Orthorhombic Co6HfZr2Si6 from first principles

The starting structure is that of Co2ZrSi2 (I4/mmm), with 1/3 of the Zr replaced by Hf in one ordered arrangement.

Method
Our DFT code relaxed the cell in r2SCAN, with our DFT code's soft PAW datasets, plane waves to 500 eV, Gaussian smearing of 0.1 eV. That geometry also served for the hybrid HSE06 (our DFT code). A copy was also relaxed with PBEsol (our DFT code) and the machine-learned potential SevenNet-0.

Computing times, on virtual CPUs of a shared AMD EPYC server
Method | k-points | One run
r2SCAN (our DFT code) | 7×7×7 | 1.8 min on 2 CPUs
r2SCAN (GPAW) | 7×7×7 | not given
PBEsol (our DFT code) | 7×7×7 | 1.9 min on 1 CPU
r2SCAN-L (VASP) | 7×7×7 | not given
r2SCAN+rVV10 (our DFT code) | 7×7×7 | 74 s on 2 CPUs
HSE06 (our DFT code) | 7×7×7 | 2.7 min on 16 CPUs
SevenNet-0 | n/a | under 1 s on 1 CPU
One run is the wall time to compute the 15-atom cell from scratch, at fixed geometry with those k-points, plus any analysis of its bands, orbitals and charges, which differs between methods.

The properties listed below are for a state with no moment on Co. HSE06 tends to make a metal's bands too wide and its moments too large, so a GGA is often nearer to measurement. The density of states is a broadened average over interpolated bands, and can be 20% or more from the value at the Fermi level itself.

Structure
The crystal is orthorhombic (Fmmm). Its primitive cell in POSCAR format:
Co6HfZr2Si6
1.0
5.2501 0 0
-2.625 -4.7925 0
-2.625 0 -7.8749
Si Co Zr Hf
6 6 2 1
Direct
0.622 0.244 0
0.378 0.756 0
0.2891 0.2453 0.3328
0.0438 0.7547 0.3328
0.9562 0.2453 0.6672
0.7109 0.7547 0.6672
0.583 0.5 0.166
0.083 0.5 0.166
0.25 0.5 0.5
0.75 0.5 0.5
0.917 0.5 0.834
0.417 0.5 0.834
0.6667 0 0.3333
0.3333 0 0.6667
0 0 0

Properties
Method | Formation energy (eV/atom) | Volume per atom (Å³) | Bulk modulus (GPa) | Density of states within 0.4 eV of E_F (states/eV per atom)
r2SCAN | −0.740 | 13.21 | n/a | 0.49
HSE06 | n/a | n/a | n/a | 0.30
PBEsol | −0.872 | 13.09 | n/a | 0.56
SevenNet-0 | −0.818 | 13.52 | 174 | n/a

It has no band gap in r2SCAN. It has none in HSE06 either.

Stability
At 0 K, SevenNet-0 finds no imaginary vibration in a supercell of 60 atoms.